Relaxed structures: CaIrInGa2Al

Films of CaIrInGa2Al with (001) faces were cut to different thicknesses. Each has the bulk's composition, and bare surfaces. Indices refer to the conventional cell of the ordered crystal (Pmma). The in-plane lattice was held at the bulk's, and all atoms relaxed.

CaIrInGa2Al (Pmma), relaxed in PBEsol:
{"group": "Pmma", "cell": {"a": 7.764, "b": 4.15, "c": 7.09}, "sites": [["Al", "2a", 0, 0, 0], ["Ca", "2e", 0.25, 0, 0.3956], ["Ga", "4j", 0.0665, 0.5, 0.6866], ["In", "2f", 0.25, 0.5, 0.0709], ["Ir", "2e", 0.25, 0, 0.8004]]}

CaIrInGa2Al (Pmma), relaxed in r2SCAN+SOC:
{"group": "Pmma", "cell": {"a": 7.798, "b": 4.176, "c": 7.139}, "sites": [["Al", "2a", 0, 0, 0], ["Ca", "2e", 0.25, 0, 0.398], ["Ga", "4j", 0.0675, 0.5, 0.6895], ["In", "2f", 0.25, 0.5, 0.0714], ["Ir", "2e", 0.25, 0, 0.8036]]}

The (001) surface of CaIrInGa2Al (Pmma), 7.1 Å film, relaxed in r2SCAN:
12
Lattice="7.7962 0 0 0 4.1798 0 0 0 18.6232" pbc="T T F"
Ca 1.949 0 6.492
Ga 4.435 2.09 7.055
Ga 7.259 2.09 7.055
Ir 5.847 0 7.835
In 1.949 2.09 8.876
Al 0 0 9.312
Al 3.898 0 9.312
In 5.847 2.09 9.747
Ir 1.949 0 10.788
Ga 0.537 2.09 11.568
Ga 3.361 2.09 11.568
Ca 5.847 0 12.131

The (001) surface of CaIrInGa2Al (Pmma), 7.1 Å film, relaxed in PBEsol:
12
Lattice="7.7646 0 0 0 4.1497 0 0 0 18.6232" pbc="T T F"
Ca 1.941 0 6.526
Ga 4.405 2.075 7.053
Ga 7.242 2.075 7.053
Ir 5.823 0 7.816
In 1.941 2.075 8.879
Al 0 0 9.312
Al 3.882 0 9.312
In 5.823 2.075 9.745
Ir 1.941 0 10.807
Ga 0.522 2.075 11.57
Ga 3.36 2.075 11.57
Ca 5.823 0 12.097

The (001) surface of CaIrInGa2Al (Pmma), 14.2 Å film, relaxed in r2SCAN:
24
Lattice="7.7962 0 0 0 4.1798 0 0 0 25.7249" pbc="T T F"
Ca 1.949 0 6.498
Ga 4.454 2.09 7.033
Ga 7.241 2.09 7.033
Ir 5.847 0 7.826
In 1.949 2.09 8.802
Al 3.902 0 9.259
Al 7.792 0 9.259
In 5.847 2.09 9.757
Ir 1.949 0 10.695
Ga 0.504 2.09 11.5
Ga 3.394 2.09 11.5
Ca 5.847 0 12.151
Ca 1.949 0 13.573
Ga 4.402 2.09 14.225
Ga 7.292 2.09 14.225
Ir 5.847 0 15.03
In 1.949 2.09 15.968
Al 0.004 0 16.466
Al 3.894 0 16.466
In 5.847 2.09 16.923
Ir 1.949 0 17.899
Ga 0.556 2.09 18.692
Ga 3.343 2.09 18.692
Ca 5.847 0 19.226

The (001) surface of CaIrInGa2Al (Pmma), 14.2 Å film, relaxed in PBEsol:
24
Lattice="7.7646 0 0 0 4.1497 0 0 0 25.7249" pbc="T T F"
Ca 1.941 0 6.548
Ga 4.421 2.075 7.047
Ga 7.226 2.075 7.047
Ir 5.823 0 7.831
In 1.941 2.075 8.828
Al 3.885 0 9.278
Al 7.762 0 9.278
In 5.823 2.075 9.77
Ir 1.941 0 10.73
Ga 0.498 2.075 11.53
Ga 3.384 2.075 11.53
Ca 5.823 0 12.138
Ca 1.941 0 13.587
Ga 4.381 2.075 14.195
Ga 7.266 2.075 14.195
Ir 5.823 0 14.995
In 1.941 2.075 15.954
Al 0.002 0 16.447
Al 3.88 0 16.447
In 5.823 2.075 16.897
Ir 1.941 0 17.894
Ga 0.539 2.075 18.678
Ga 3.344 2.075 18.678
Ca 5.823 0 19.177

The (001) surface of CaIrInGa2Al (Pmma), 21.3 Å film, relaxed in r2SCAN:
36
Lattice="7.7962 0 0 0 4.1798 0 0 0 32.8266" pbc="T T F"
Ca 1.949 0 6.46
Ga 4.452 2.09 6.992
Ga 7.243 2.09 6.992
Ir 5.847 0 7.805
In 1.949 2.09 8.771
Al 0.004 0 9.229
Al 3.894 0 9.229
In 5.847 2.09 9.727
Ir 1.949 0 10.682
Ga 0.509 2.09 11.481
Ga 3.389 2.09 11.481
Ca 5.847 0 12.112
Ca 1.949 0 13.56
Ga 4.422 2.09 14.202
Ga 7.273 2.09 14.202
Ir 5.847 0 15.01
In 1.949 2.09 15.907
Al 0 0 16.413
Al 3.898 0 16.413
In 5.847 2.09 16.92
Ir 1.949 0 17.817
Ga 0.523 2.09 18.625
Ga 3.375 2.09 18.625
Ca 5.847 0 19.267
Ca 1.949 0 20.715
Ga 4.407 2.09 21.345
Ga 7.287 2.09 21.345
Ir 5.847 0 22.145
In 1.949 2.09 23.1
Al 3.902 0 23.597
Al 7.792 0 23.597
In 5.847 2.09 24.055
Ir 1.949 0 25.021
Ga 0.554 2.09 25.835
Ga 3.344 2.09 25.835
Ca 5.847 0 26.367

The (001) surface of CaIrInGa2Al (Pmma), 21.3 Å film, relaxed in PBEsol:
36
Lattice="7.7646 0 0 0 4.1497 0 0 0 32.8266" pbc="T T F"
Ca 1.941 0 6.534
Ga 4.42 2.075 7.027
Ga 7.227 2.075 7.027
Ir 5.823 0 7.83
In 1.941 2.075 8.821
Al 0.004 0 9.271
Al 3.878 0 9.271
In 5.823 2.075 9.762
Ir 1.941 0 10.738
Ga 0.503 2.075 11.535
Ga 3.379 2.075 11.535
Ca 5.823 0 12.122
Ca 1.941 0 13.594
Ga 4.397 2.075 14.194
Ga 7.25 2.075 14.194
Ir 5.823 0 14.998
In 1.941 2.075 15.913
Al 0 0 16.413
Al 3.882 0 16.413
In 5.823 2.075 16.914
Ir 1.941 0 17.829
Ga 0.514 2.075 18.633
Ga 3.368 2.075 18.633
Ca 5.823 0 19.232
Ca 1.941 0 20.705
Ga 4.385 2.075 21.292
Ga 7.262 2.075 21.292
Ir 5.823 0 22.089
In 1.941 2.075 23.065
Al 3.887 0 23.556
Al 7.76 0 23.556
In 5.823 2.075 24.005
Ir 1.941 0 24.997
Ga 0.538 2.075 25.799
Ga 3.345 2.075 25.799
Ca 5.823 0 26.292

The (001) surface of CaIrInGa2Al (Pmma), 21.3 Å film, relaxed in r2SCAN+SOC:
36
Lattice="7.7985 0 0 0 4.1764 0 0 0 32.8266" pbc="T T F"
Ca 1.95 0 6.457
Ga 4.457 2.088 6.974
Ga 7.241 2.088 6.974
Ir 5.849 0 7.798
In 1.95 2.088 8.773
Al 0 0 9.229
Al 3.899 0 9.229
In 5.849 2.088 9.72
Ir 1.95 0 10.679
Ga 0.513 2.088 11.483
Ga 3.386 2.088 11.483
Ca 5.849 0 12.11
Ca 1.95 0 13.561
Ga 4.425 2.088 14.2
Ga 7.273 2.088 14.2
Ir 5.849 0 15.011
In 1.95 2.088 15.905
Al 0 0 16.413
Al 3.899 0 16.413
In 5.849 2.088 16.921
Ir 1.95 0 17.815
Ga 0.526 2.088 18.627
Ga 3.374 2.088 18.627
Ca 5.849 0 19.266
Ca 1.95 0 20.717
Ga 4.412 2.088 21.343
Ga 7.286 2.088 21.343
Ir 5.849 0 22.148
In 1.95 2.088 23.106
Al 0 0 23.598
Al 3.9 0 23.598
In 5.849 2.088 24.054
Ir 1.95 0 25.028
Ga 0.558 2.088 25.853
Ga 3.341 2.088 25.853
Ca 5.849 0 26.369
